Relaxed structures: Sn2PtS3Se3

In Sn2PtS3Se3, every Sn atom was replaced by Ti or Zr. Each began in the structure of Sn2PtS3Se3, and the atoms and the lattice relaxed within its symmetry.

Sn2PtS3Se3 (P3m1), relaxed in optB88-vdW (SIESTA):
{"group": "P3m1", "cell": {"a": 3.798, "c": 17.174}, "sites": [["Pt", "1a", 0, 0, 0.0146], ["S", "1b", "1/3", "2/3", 0.0827], ["S", "1c", "2/3", "1/3", 0.2261], ["S", "1c", "2/3", "1/3", 0.5819], ["Se", "1b", "1/3", "2/3", 0.4096], ["Se", "1b", "1/3", "2/3", 0.766], ["Se", "1c", "2/3", "1/3", 0.9365], ["Sn", "1a", 0, 0, 0.3133], ["Sn", "1a", 0, 0, 0.6693]]}

Ti2PtS3Se3 (P3m1), relaxed in r2SCAN+D3(BJ) (our DFT code) (doubtful: two programs disagree under rVV10):
{"group": "P3m1", "cell": {"a": 3.528, "c": 17.226}, "sites": [["Pt", "1a", 0, 0, 0.0097], ["S", "1b", "1/3", "2/3", 0.0826], ["S", "1c", "2/3", "1/3", 0.2461], ["S", "1c", "2/3", "1/3", 0.5852], ["Se", "1b", "1/3", "2/3", 0.4128], ["Se", "1b", "1/3", "2/3", 0.752], ["Se", "1c", "2/3", "1/3", 0.9288], ["Ti", "1a", 0, 0, 0.3217], ["Ti", "1a", 0, 0, 0.661]]}

Ti2PtS3Se3 (P3m1), relaxed in rVV10 (our DFT code) (doubtful: two programs disagree under rVV10):
{"group": "P3m1", "cell": {"a": 3.582, "c": 17.247}, "sites": [["Pt", "1a", 0, 0, 0.0096], ["S", "1b", "1/3", "2/3", 0.0841], ["S", "1c", "2/3", "1/3", 0.2452], ["S", "1c", "2/3", "1/3", 0.585], ["Se", "1b", "1/3", "2/3", 0.414], ["Se", "1b", "1/3", "2/3", 0.7538], ["Se", "1c", "2/3", "1/3", 0.9266], ["Ti", "1a", 0, 0, 0.3209], ["Ti", "1a", 0, 0, 0.6607]]}

Ti2PtS3Se3 (P3m1), relaxed in HSE06+D3(BJ) (our DFT code):
{"group": "P3m1", "cell": {"a": 3.485, "c": 16.5}, "sites": [["Pt", "1a", 0, 0, 0.0087], ["S", "1b", "1/3", "2/3", 0.0844], ["S", "1c", "2/3", "1/3", 0.2426], ["S", "1c", "2/3", "1/3", 0.5829], ["Se", "1b", "1/3", "2/3", 0.4161], ["Se", "1b", "1/3", "2/3", 0.7565], ["Se", "1c", "2/3", "1/3", 0.9247], ["Ti", "1a", 0, 0, 0.3218], ["Ti", "1a", 0, 0, 0.6623]]}

Ti2PtS3Se3 (P3m1), relaxed in optB88-vdW (SIESTA):
{"group": "P3m1", "cell": {"a": 3.571, "c": 17.532}, "sites": [["Pt", "1a", 0, 0, 0.0122], ["S", "1b", "1/3", "2/3", 0.0853], ["S", "1c", "2/3", "1/3", 0.2457], ["S", "1c", "2/3", "1/3", 0.5848], ["Se", "1b", "1/3", "2/3", 0.4124], ["Se", "1b", "1/3", "2/3", 0.7514], ["Se", "1c", "2/3", "1/3", 0.9281], ["Ti", "1a", 0, 0, 0.3206], ["Ti", "1a", 0, 0, 0.6597]]}

Zr2PtS3Se3 (P3m1), relaxed in r2SCAN+D3(BJ) (our DFT code):
{"group": "P3m1", "cell": {"a": 3.688, "c": 17.32}, "sites": [["Pt", "1a", 0, 0, 0.007], ["S", "1b", "1/3", "2/3", 0.0749], ["S", "1c", "2/3", "1/3", 0.2378], ["S", "1c", "2/3", "1/3", 0.5865], ["Se", "1b", "1/3", "2/3", 0.4133], ["Se", "1b", "1/3", "2/3", 0.762], ["Se", "1c", "2/3", "1/3", 0.9323], ["Zr", "1a", 0, 0, 0.3188], ["Zr", "1a", 0, 0, 0.6674]]}

Zr2PtS3Se3 (P3m1), relaxed in rVV10 (our DFT code):
{"group": "P3m1", "cell": {"a": 3.739, "c": 17.301}, "sites": [["Pt", "1a", 0, 0, 0.0072], ["S", "1b", "1/3", "2/3", 0.077], ["S", "1c", "2/3", "1/3", 0.237], ["S", "1c", "2/3", "1/3", 0.5855], ["Se", "1b", "1/3", "2/3", 0.4147], ["Se", "1b", "1/3", "2/3", 0.7633], ["Se", "1c", "2/3", "1/3", 0.9301], ["Zr", "1a", 0, 0, 0.3185], ["Zr", "1a", 0, 0, 0.6667]]}

Zr2PtS3Se3 (P3m1), relaxed in HSE06+D3(BJ) (our DFT code):
{"group": "P3m1", "cell": {"a": 3.641, "c": 16.601}, "sites": [["Pt", "1a", 0, 0, 0.0063], ["S", "1b", "1/3", "2/3", 0.0766], ["S", "1c", "2/3", "1/3", 0.2335], ["S", "1c", "2/3", "1/3", 0.5838], ["Se", "1b", "1/3", "2/3", 0.4169], ["Se", "1b", "1/3", "2/3", 0.7673], ["Se", "1c", "2/3", "1/3", 0.9287], ["Zr", "1a", 0, 0, 0.3183], ["Zr", "1a", 0, 0, 0.6685]]}

Zr2PtS3Se3 (P3m1), relaxed in optB88-vdW (SIESTA):
{"group": "P3m1", "cell": {"a": 3.724, "c": 17.529}, "sites": [["Pt", "1a", 0, 0, 0.0094], ["S", "1b", "1/3", "2/3", 0.0784], ["S", "1c", "2/3", "1/3", 0.238], ["S", "1c", "2/3", "1/3", 0.5853], ["Se", "1b", "1/3", "2/3", 0.4132], ["Se", "1b", "1/3", "2/3", 0.7605], ["Se", "1c", "2/3", "1/3", 0.9308], ["Zr", "1a", 0, 0, 0.3185], ["Zr", "1a", 0, 0, 0.6658]]}

Ti2PtS3Se3 (P3m1), held on the lattice of Sn2PtS3Se3, relaxed in r2SCAN+D3(BJ) (our DFT code):
{"group": "P3m1", "cell": {"a": 3.702, "c": 17.441}, "sites": [["Pt", "1a", 0, 0, 0.0081], ["S", "1b", "1/3", "2/3", 0.0757], ["S", "1c", "2/3", "1/3", 0.2497], ["S", "1c", "2/3", "1/3", 0.593], ["Se", "1b", "1/3", "2/3", 0.4068], ["Se", "1b", "1/3", "2/3", 0.75], ["Se", "1c", "2/3", "1/3", 0.9339], ["Ti", "1a", 0, 0, 0.3198], ["Ti", "1a", 0, 0, 0.663]]}

Ti2PtS3Se3 (P3m1), held on the lattice of Sn2PtS3Se3, relaxed in rVV10 (our DFT code):
{"group": "P3m1", "cell": {"a": 3.798, "c": 16.971}, "sites": [["Pt", "1a", 0, 0, 0.0055], ["S", "1b", "1/3", "2/3", 0.0757], ["S", "1c", "2/3", "1/3", 0.2478], ["S", "1c", "2/3", "1/3", 0.5946], ["Se", "1b", "1/3", "2/3", 0.4091], ["Se", "1b", "1/3", "2/3", 0.7557], ["Se", "1c", "2/3", "1/3", 0.9284], ["Ti", "1a", 0, 0, 0.3184], ["Ti", "1a", 0, 0, 0.6648]]}

Ti2PtS3Se3 (P3m1), held on the lattice of Sn2PtS3Se3, relaxed in HSE06+D3(BJ) (our DFT code):
{"group": "P3m1", "cell": {"a": 3.668, "c": 16.626}, "sites": [["Pt", "1a", 0, 0, 0.0066], ["S", "1b", "1/3", "2/3", 0.0767], ["S", "1c", "2/3", "1/3", 0.2458], ["S", "1c", "2/3", "1/3", 0.5914], ["Se", "1b", "1/3", "2/3", 0.41], ["Se", "1b", "1/3", "2/3", 0.7555], ["Se", "1c", "2/3", "1/3", 0.9294], ["Ti", "1a", 0, 0, 0.3195], ["Ti", "1a", 0, 0, 0.665]]}

Ti2PtS3Se3 (P3m1), held on the lattice of Sn2PtS3Se3, relaxed in optB88-vdW (SIESTA):
{"group": "P3m1", "cell": {"a": 3.798, "c": 17.182}, "sites": [["Pt", "1a", 0, 0, 0.0091], ["S", "1b", "1/3", "2/3", 0.0779], ["S", "1c", "2/3", "1/3", 0.2476], ["S", "1c", "2/3", "1/3", 0.5937], ["Se", "1b", "1/3", "2/3", 0.4069], ["Se", "1b", "1/3", "2/3", 0.753], ["Se", "1c", "2/3", "1/3", 0.9308], ["Ti", "1a", 0, 0, 0.3176], ["Ti", "1a", 0, 0, 0.6635]]}
